Relaxed structures: AgAlSe2

A uniaxial stress strained AgAlSe2 along [001]. Positive strain is tensile. The atoms and the rest of the lattice relaxed, so that the only stress is the imposed one.

AgAlSe2 (I-42d), -1% uniaxial strain along [001], relaxed in r2SCAN (our DFT code):
{"group": "I-42d", "cell": {"a": 6.026, "c": 10.821}, "sites": [["Ag", "4a", 0, 0, 0], ["Al", "4b", 0, 0, 0.5], ["Se", "8d", 0.2124, 0.75, 0.625]]}

AgAlSe2 (I-42d), +1% uniaxial strain along [001], relaxed in r2SCAN (our DFT code):
{"group": "I-42d", "cell": {"a": 5.979, "c": 11.04}, "sites": [["Ag", "4a", 0, 0, 0], ["Al", "4b", 0, 0, 0.5], ["Se", "8d", 0.2126, 0.75, 0.625]]}

AgAlSe2 (I-42d), +2% uniaxial strain along [001], relaxed in r2SCAN (our DFT code):
{"group": "I-42d", "cell": {"a": 5.955, "c": 11.149}, "sites": [["Ag", "4a", 0, 0, 0], ["Al", "4b", 0, 0, 0.5], ["Se", "8d", 0.2128, 0.75, 0.625]]}

AgAlSe2 (I-42d), +2% uniaxial strain along [001], relaxed in PBEsol (our DFT code):
{"group": "I-42d", "cell": {"a": 5.859, "c": 11.252}, "sites": [["Ag", "4a", 0, 0, 0], ["Al", "4b", 0, 0, 0.5], ["Se", "8d", 0.2203, 0.75, 0.625]]}

AgAlSe2 (I-42d), +2% uniaxial strain along [001], relaxed in HSE06 (VASP):
{"group": "I-42d", "cell": {"a": 5.96, "c": 11.19}, "sites": [["Ag", "4a", 0, 0, 0], ["Al", "4b", 0, 0, 0.5], ["Se", "8d", 0.2114, 0.75, 0.625]]}

AgAlSe2 (I-42d), +2% uniaxial strain along [001], relaxed in B1WC (VASP):
{"group": "I-42d", "cell": {"a": 5.868, "c": 11.16}, "sites": [["Ag", "4a", 0, 0, 0], ["Al", "4b", 0, 0, 0.5], ["Se", "8d", 0.217, 0.75, 0.625]]}

AgAlSe2 (I-42d), +2% uniaxial strain along [001], other dimensions held, relaxed in r2SCAN (our DFT code):
{"group": "I-42d", "cell": {"a": 6.003, "c": 11.149}, "sites": [["Ag", "4a", 0, 0, 0], ["Al", "4b", 0, 0, 0.5], ["Se", "8d", 0.2118, 0.75, 0.625]]}

AgAlSe2 (I-42d), +2% uniaxial strain along [001], other dimensions held, relaxed in PBEsol (our DFT code):
{"group": "I-42d", "cell": {"a": 5.906, "c": 11.252}, "sites": [["Ag", "4a", 0, 0, 0], ["Al", "4b", 0, 0, 0.5], ["Se", "8d", 0.2197, 0.75, 0.625]]}

AgAlSe2 (I-42d), +2% uniaxial strain along [001], other dimensions held, relaxed in HSE06 (VASP):
{"group": "I-42d", "cell": {"a": 6.007, "c": 11.19}, "sites": [["Ag", "4a", 0, 0, 0], ["Al", "4b", 0, 0, 0.5], ["Se", "8d", 0.2103, 0.75, 0.625]]}
